Relaxed structures: CaF2

In CaF2, every Ca atom was replaced by Mg or Sr. Each began in the structure of CaF2, and the atoms and the lattice relaxed within its symmetry.

CaF2 (P42/mnm), relaxed in AM05 (Quantum ESPRESSO):
{"group": "P4_2/mnm", "cell": {"a": 5.193, "c": 3.557}, "sites": [["Ca", "2a", 0, 0, 0], ["F", "4f", 0.1925, 0.8075, 0.5]]}

CaF2 (P42/mnm), relaxed in PBEsol+D3(BJ) (SIESTA):
{"group": "P4_2/mnm", "cell": {"a": 5.111, "c": 3.553}, "sites": [["Ca", "2a", 0, 0, 0], ["F", "4f", 0.1917, 0.8083, 0.5]]}

MgF2 (P42/mnm), relaxed in AM05 (Quantum ESPRESSO):
{"group": "P4_2/mnm", "cell": {"a": 4.667, "c": 3.077}, "sites": [["F", "4f", 0.1964, 0.8036, 0.5], ["Mg", "2a", 0, 0, 0]]}

MgF2 (P42/mnm), relaxed in PBEsol+D3(BJ) (SIESTA):
{"group": "P4_2/mnm", "cell": {"a": 4.627, "c": 3.09}, "sites": [["F", "4f", 0.1961, 0.8039, 0.5], ["Mg", "2a", 0, 0, 0]]}
